Relaxed structures: ZrW5N6

In ZrW5N6, every Zr atom was replaced by Ti or Hf. Each began in the structure of ZrW5N6, and the atoms and the lattice relaxed within its symmetry.

ZrW5N6 (C2/m), unstable to distortion according to a learned potential, relaxed in PBE (VASP):
{"group": "C2/m", "cell": {"a": 10.022, "b": 4.203, "c": 6.394, "beta": 99.63}, "sites": [["N", "2a", 0, 0, 0], ["N", "2c", 0, 0, 0.5], ["N", "4i", 0.159, 0.5, 0.8224], ["N", "4i", 0.2078, 0.5, 0.4053], ["W", "2b", 0, 0.5, 0], ["W", "4i", 0.1532, 0, 0.3036], ["W", "4i", 0.2121, 0, 0.8724], ["Zr", "2d", 0, 0.5, 0.5]]}

TiW5N6 (C2/m), unstable to distortion according to a learned potential, relaxed in PBE (SIESTA):
{"group": "C2/m", "cell": {"a": 9.891, "b": 4.069, "c": 6.471, "beta": 96.18}, "sites": [["N", "2a", 0, 0, 0], ["N", "2c", 0, 0, 0.5], ["N", "4i", 0.1352, 0.5, 0.7704], ["N", "4i", 0.2088, 0.5, 0.4017], ["Ti", "2d", 0, 0.5, 0.5], ["W", "2b", 0, 0.5, 0], ["W", "4i", 0.1578, 0, 0.3065], ["W", "4i", 0.1869, 0, 0.8587]]}

HfW5N6 (C2/m), unstable to distortion according to a learned potential, relaxed in PBE (VASP):
{"group": "C2/m", "cell": {"a": 10.048, "b": 4.189, "c": 6.365, "beta": 99.94}, "sites": [["Hf", "2d", 0, 0.5, 0.5], ["N", "2a", 0, 0, 0], ["N", "2c", 0, 0, 0.5], ["N", "4i", 0.1572, 0.5, 0.8191], ["N", "4i", 0.2052, 0.5, 0.4066], ["W", "2b", 0, 0.5, 0], ["W", "4i", 0.1531, 0, 0.3022], ["W", "4i", 0.2135, 0, 0.8718]]}
